Trigonal ZrPdSi2 from first principles

This crystal was derived from ZrCoSi2 (R-3m) by replacing Co by Pd.

The geometry is from r2SCAN (our DFT code, 500 eV cutoff) under symmetry constraints. Values from the hybrid HSE06 (our DFT code) follow a separate relaxation.

Computing times, on virtual CPUs of a shared AMD EPYC server
Method | k-points | One run
r2SCAN (our DFT code) | 12×12×12 | 38 s on 1 CPU
MS2 (VASP) | 12×12×12 | not given
HSE06 (our DFT code) | 10×10×10 | 35 s on 6 CPUs
One run is the wall time to compute the 4-atom cell from scratch, at fixed geometry with those k-points, plus any analysis of its bands, orbitals and charges, which differs between methods.

The plasma energy is the unscreened one, from the bands' slopes on the Fermi surface, which was sampled on a fine grid of its own, and not on the k-mesh. It is not the plasmon's energy, which is shifted by transitions between bands. Among metals that have been measured, Drude fits to optical data mostly come within 10% of such values for simple and noble metals. They are up to about 40% lower for transition metals and their compounds, and lower still for strongly correlated ones. The mean over directions is a root mean square. The resistivity is only the part that phonons cause in a perfect, ordered crystal, by the Boltzmann equation with harmonic phonons and no thermal expansion. In tests, half of 74 compounds measured 1.1 to 2 times r2SCAN's value, or 1.2 to 2.1 times PBEsol's, in part from their defects. A quarter measured more, carbides often several times as much, and a few about a third less than was computed. The mean over directions is the inverse of the mean conductivity, and is near a polycrystal's value. HSE06 tends to make a metal's bands too wide and its moments too large, so a GGA is often nearer to measurement.

The crystal is trigonal (R-3m). Its primitive cell in JSON:
{"lattice_angstrom": [[-4.0018, 0.0, 0.0], [2.0009, -3.4657, 0.0], [2.0009, 1.1552, 4.6781]], "species": ["Si", "Si", "Pd", "Zr"], "fractional": [[0.4472, 0.2236, 0.6708], [0.5528, 0.7764, 0.3292], [0.0, 0.5, 0.5], [0.0, 0.0, 0.0]]}

At 0 K, r2SCAN finds no imaginary vibration in a supercell of 256 atoms.

Property | Method and value
Formation energy (eV/atom) | r2SCAN gives −0.633, HSE06 gives −0.721
Volume per atom (Å³) | r2SCAN gives 16.22, HSE06 gives 16.10
Resistivity from phonons at 300 K (mean over directions), in μΩ cm | r2SCAN gives 23.1
Drude plasma energy (mean over directions), in eV | r2SCAN gives 3.61

It has no band gap in r2SCAN. It has none in HSE06 either.